Co4PdPt3 (P-6m2)

This crystal was built from CoNi (P-6m2; itself made from Co by substitution) by replacing 25% of the Ni by Pd in an ordered pattern, then replacing Ni by Pt.

How was it computed?
Structure relaxed by PBEsol in the program VASP. Also run on that structure: rSCAN (VASP). Relaxed separately: the machine-learned potential MACE-MPA-0.

Computing times, on virtual CPUs of a shared AMD EPYC server
Method | k-points | One run
PBEsol (VASP) | 9×9×9 | not given
rSCAN (VASP) | 9×9×9 | not given
OFR2 (VASP) | 9×9×9 | not given
MACE-MPA-0 | n/a | under 1 s on 1 CPU
PBEsol+DMFT (w2dynamics) | 12×12×12 | 10 min on 16 CPUs
One run is the wall time to compute the 8-atom cell from scratch, at fixed geometry with those k-points, plus any analysis of its bands, orbitals and charges, which differs between methods. DMFT's k-points and times are for primitive cells, which can have fewer atoms, and one run covers its bands and all the iterations of its loop.

The density of states is a broadened average over interpolated bands, and can be 20% or more from the value at the Fermi level itself. Bulk Co4PdPt3 was computed with parallel spins. At its relaxed geometry under PBEsol, the lower of two antiparallel starts ends about 140 meV per magnetic atom higher, and no other order was tried.

Where are the atoms?
data_Co4PdPt3
_symmetry_space_group_name_H-M 'P-6m2'
_symmetry_Int_Tables_number 187
_cell_length_a 5.35
_cell_length_b 5.35
_cell_length_c 4.192
_cell_angle_alpha 90
_cell_angle_beta 90
_cell_angle_gamma 120
loop_
_atom_site_label
_atom_site_fract_x
_atom_site_fract_y
_atom_site_fract_z
Co1 0.3311 0.1655 0.5
Co2 0.3333 0.6667 0.5
Pd1 0.6667 0.3333 0
Pt1 0.1668 0.3336 0

What does the calculation predict?
Property | PBEsol | MACE-MPA-0 | rSCAN
Spin moment per atom (μB) | 1.10 | n/a | 1.16
Volume per atom (Å³) | 12.99 | 13.65 | n/a
Bulk modulus (GPa) | n/a | 211 | n/a
Density of states at E_F (states/eV per atom) | 1.01 | n/a | 0.86

It has no band gap in PBEsol, and the states at the Fermi level are mainly Co d and Pt d. The hybrid HSEsol in the program VASP has no result, as it failed a test of convergence. Dynamical mean-field theory (PBEsol+DMFT in w2dynamics; U = 7.3 eV and J = 0.88 eV on Co d; U = 5.1 eV and J = 0.7 eV on Pd d) describes the paramagnet at 600 K. Such results depend on U and J. The paramagnet is a metal whose quasiparticles are damped, so its mass enhancement is rough. It has a mass enhancement of 3.7 and unscreened d moments of up to 1.5 μB.

What is known of its stability?
At 0 K, MACE-MPA-0 finds no imaginary vibration in a supercell of 64 atoms.